Relaxed structures: Ta2Si

Biaxial strain was applied to Ta2Si in the (100) plane. Positive strain is tensile. The atoms and the rest of the lattice relaxed, so that the only stress is the imposed one.

Ta2Si (I4/mcm), -1.5% biaxial strain in the (100) plane, relaxed in PBEsol (VASP):
{"group": "Ibam", "cell": {"a": 6.049, "b": 6.231, "c": 4.962}, "sites": [["Si", "4a", 0, 0, 0.25], ["Ta", "8j", 0.1604, 0.3351, 0.5]]}

Ta2Si (I4/mcm), +1.5% biaxial strain in the (100) plane, relaxed in PBEsol (VASP):
{"group": "Ibam", "cell": {"a": 6.054, "b": 6.233, "c": 5.113}, "sites": [["Si", "4a", 0, 0, 0.25], ["Ta", "8j", 0.1611, 0.3347, 0]]}

Ta2Si (I4/mcm), +3% biaxial strain in the (100) plane, relaxed in PBEsol (VASP):
{"group": "Ibam", "cell": {"a": 5.979, "b": 6.326, "c": 5.189}, "sites": [["Si", "4a", 0, 0, 0.25], ["Ta", "8j", 0.1595, 0.3331, 0]]}

Ta2Si (I4/mcm), +3% biaxial strain in the (100) plane, other dimensions held, relaxed in PBEsol (VASP):
{"group": "Ibam", "cell": {"a": 6.141, "b": 6.326, "c": 5.189}, "sites": [["Si", "4a", 0, 0, 0.25], ["Ta", "8j", 0.1615, 0.3342, 0]]}
